Relaxed structures: Ni3Cd2Sn2

Films of Ni3Cd2Sn2 with (110) faces were cut to different thicknesses. Each has the bulk's composition, and bare surfaces. Indices refer to the conventional cell of the ordered crystal (C2/m). The in-plane lattice was held at the bulk's, and all atoms relaxed.

Ni3Cd2Sn2 (C2/m), relaxed in PBE (VASP):
{"group": "C2/m", "cell": {"a": 12.307, "b": 4.093, "c": 5.418, "beta": 109.51}, "sites": [["Cd", "4i", 0.1735, 0, 0.8173], ["Ni", "2a", 0, 0, 0], ["Ni", "4i", 0.2092, 0, 0.3457], ["Sn", "4i", 0.0766, 0.5, 0.3108]]}

The (110) surface of Ni3Cd2Sn2 (C2/m), 3.9 Å film, relaxed in PBE (VASP):
7
Lattice="5.4178 0.0005 0 -2.056 6.1507 0 0 0 16.2677" pbc="T T F"
Sn 2.165 5.864 6.54
Ni 0.923 3.683 7.386
Cd 3.615 3.097 7.624
Ni 0 1.361 8.134
Cd -0.253 5.776 8.643
Ni 2.439 5.19 8.882
Sn 1.197 3.009 9.728

The (110) surface of Ni3Cd2Sn2 (C2/m), 7.7 Å film, relaxed in PBE (VASP):
14
Lattice="5.4178 0.0005 0 -2.056 6.1507 0 0 0 20.1273" pbc="T T F"
Sn 1.982 5.978 6.65
Cd 3.62 3.258 7.341
Ni 0.916 3.733 7.471
Ni -0.049 1.474 8.076
Cd -0.42 5.686 8.752
Ni 2.351 5.203 9.018
Sn 1.374 2.811 9.806
Sn 4.045 1.273 10.322
Ni 1.012 5.031 11.109
Cd 3.782 4.548 11.375
Ni 0.049 2.609 12.051
Ni 4.502 0.35 12.656
Cd 1.798 0.825 12.787
Sn 1.38 4.257 13.477

The (110) surface of Ni3Cd2Sn2 (C2/m), 11.6 Å film, relaxed in PBE (VASP):
21
Lattice="5.4178 0.0005 0 -2.056 6.1507 0 0 0 23.9868" pbc="T T F"
Sn 2.075 5.941 6.611
Cd 3.64 3.239 7.354
Ni 0.942 3.711 7.441
Ni -0.043 1.457 8.091
Cd -0.38 5.685 8.736
Ni 2.347 5.201 9.005
Sn 1.387 2.841 9.793
Sn 4.042 1.221 10.344
Ni 1.021 5.006 11.19
Cd 3.73 4.627 11.322
Ni 0 2.722 11.993
Cd 1.688 0.817 12.665
Ni 4.398 0.438 12.797
Sn 1.376 4.223 13.643
Sn 4.031 2.604 14.194
Ni 3.071 0.243 14.982
Cd -1.675 5.91 15.251
Ni 0.044 3.987 15.896
Ni 4.476 1.733 16.546
Cd 1.778 2.206 16.633
Sn 1.287 5.654 17.375
